Relaxed structures: ZrTiSn2S8

In a sheet of ZrTiSn2S8, every S atom was replaced by Se or Te. Each began in the structure of ZrTiSn2S8, and the atoms and the in-plane lattice relaxed within its symmetry.

A sheet of ZrTiSn2Se8, relaxed in PBEsol (GPAW):
12
Lattice="7.4997 0 0 0 6.4415 0 0 0 16.0979" pbc="T T F"
Se 1.983 5.363 6.449
Se 3.723 1.983 6.467
Se 0.056 2.163 6.473
Se 5.508 5.39 6.541
Ti 3.566 0 8.049
Sn 7.458 0 8.049
Zr 2.037 3.221 8.049
Sn 5.648 3.221 8.049
Se 1.983 1.078 9.649
Se 5.508 1.052 9.556
Se 0.056 4.278 9.625
Se 3.723 4.458 9.631

A sheet of ZrTiSn2Te8, relaxed in PBEsol (GPAW):
12
Lattice="7.9744 0 0 0 6.8085 0 0 0 16.3644" pbc="T T F"
Te 3.918 2.097 6.392
Te 0.1 2.394 6.41
Te 2.143 5.662 6.386
Te 5.799 5.766 6.513
Sn 0.011 0 8.182
Ti 3.829 0 8.182
Zr 2.137 3.404 8.182
Sn 5.987 3.404 8.182
Te 5.799 1.043 9.851
Te 2.143 1.146 9.978
Te 0.1 4.414 9.954
Te 3.918 4.711 9.973

A sheet of ZrTiSn2Se8, held on the lattice of ZrTiSn2S8, relaxed in PBEsol (GPAW):
12
Lattice="7.2307 0 0 0 6.1928 0 0 0 15.9517" pbc="T T F"
Se 3.563 1.914 6.332
Se 0.028 2.11 6.334
Se 1.945 5.154 6.306
Se 5.336 5.209 6.425
Sn 0.019 0 7.976
Ti 3.461 0 7.976
Zr 1.917 3.096 7.976
Sn 5.397 3.096 7.976
Se 5.336 0.984 9.527
Se 1.945 1.039 9.646
Se 0.028 4.083 9.618
Se 3.563 4.278 9.619
